AgCoNiF6 (P42nm)

The starting structure is that of LiCoNiF6 (P42nm), with Li replaced by Ag.

Method
VASP relaxed the atoms and the lattice in PBE+U, with PBE PAW potentials (F, Co, Ni_pv, Ag), a 520 eV cutoff, Gaussian smearing of 0.05 eV, U = 3.32 eV on Co d, U = 6.2 eV on Ni d and 5×5×2 k-points along the computed cell's own vectors. r2SCAN was run once at that geometry, with no U, from the same starting spins. The spins are collinear and spin–orbit coupling is left out, so no moment has an orbital part. An atom's moment is the part within a sphere round it, so the atoms' moments needn't add up to the cell's. In a test, such moments on V to Ni lay typically 0.2 to 0.4 μB from measured ordered moments. In a test, a search of spin orders like the one below ended with antiparallel spins for three in four known antiferromagnets, and with parallel ones for seven in eight ferromagnets.

Computing times, on virtual CPUs of a shared server
Method | k-points | Work | Runs | Total CPU time
PBE+U (VASP) | 5×5×2 | 1 cell of 18 atoms, relaxed | 19 | 22 h
r2SCAN (VASP) | 5×5×2 | 1 cell of 18 atoms, fixed geometry | 1 | 61 min
A total includes any relaxation, mostly from another method's geometry, and further runs for band edges, spin states, other properties or references, whose cells and meshes can differ.

In a metal, r2SCAN tends to overstate moments. The PBE+U formation energy is against the pure elements, each relaxed by the same method but with no U on Co or Ni. It includes the fitted corrections of Wang et al. (2021) that the Materials Project uses: −0.462 eV for each F, −1.638 eV for each Co and −2.541 eV for each Ni. In a test on known compounds, such values lay typically 0.05 eV per atom from measured enthalpies, and over 0.18 in one case of ten. It doesn't show whether the crystal is stable against other compounds.

Structure
The crystal is tetragonal (P42nm). Its 18-atom cell in POSCAR format:
AgCoNiF6
1.0
4.8321 0 0
0 4.8321 0
0 0 9.9238
F Co Ni Ag
12 2 2 2
Direct
0.1784 0.8216 0.1665
0.8216 0.1784 0.1665
0.3216 0.3216 0.6665
0.6784 0.6784 0.6665
0.7937 0.2063 0.8495
0.2063 0.7937 0.8495
0.7063 0.7063 0.3495
0.2937 0.2937 0.3495
0.2104 0.7896 0.4839
0.7896 0.2104 0.4839
0.2896 0.2896 0.9839
0.7104 0.7104 0.9839
0.5 0.5 0.499
0 0 0.999
0.5 0.5 0.8353
0 0 0.3353
0.5 0.5 0.1659
0 0 0.6659

Spin moments in μB, in the same order of atoms:
PBE+U: 0.00 0.00 0.00 0.00 −0.04 −0.04 0.04 0.04 0.09 0.09 −0.09 −0.09 2.92 −2.92 −1.85 1.85 −0.08 0.08
r2SCAN: −0.07 −0.07 0.07 0.07 −0.06 −0.06 0.06 0.06 0.13 0.13 −0.13 −0.13 2.98 −2.98 −1.77 1.77 −0.40 0.40

Results
Net spin moment of the 18-atom cell: PBE+U gives 0.00 μB, r2SCAN gives 0.00 μB
Formation energy: PBE+U gives −2.014 eV/atom
Volume: PBE+U gives 12.87 Å³ per atom

In PBE+U the state given has antiparallel spins that cancel, and no gap or one of under 0.1 eV. Its spins started with sizes of 4 μB on Co and 3 μB on Ni. The crystal was first relaxed from a start with parallel spins, and two other patterns of signs were then tried at that geometry. The lower lay 10 meV per atom of Co or Ni below the first state, so it was relaxed in its turn and is the one given. The first had parallel spins, with a net moment of 10.81 μB for this cell. An order that wasn't tried may lie lower. The same was done from low starting moments on Co and Ni, which ended 92 meV per atom higher, with up to 1.9 μB on Co or Ni. The relaxation kept the symmetry of the atoms and their starting spins. Any distortions of under 0.02 Å were then averaged out.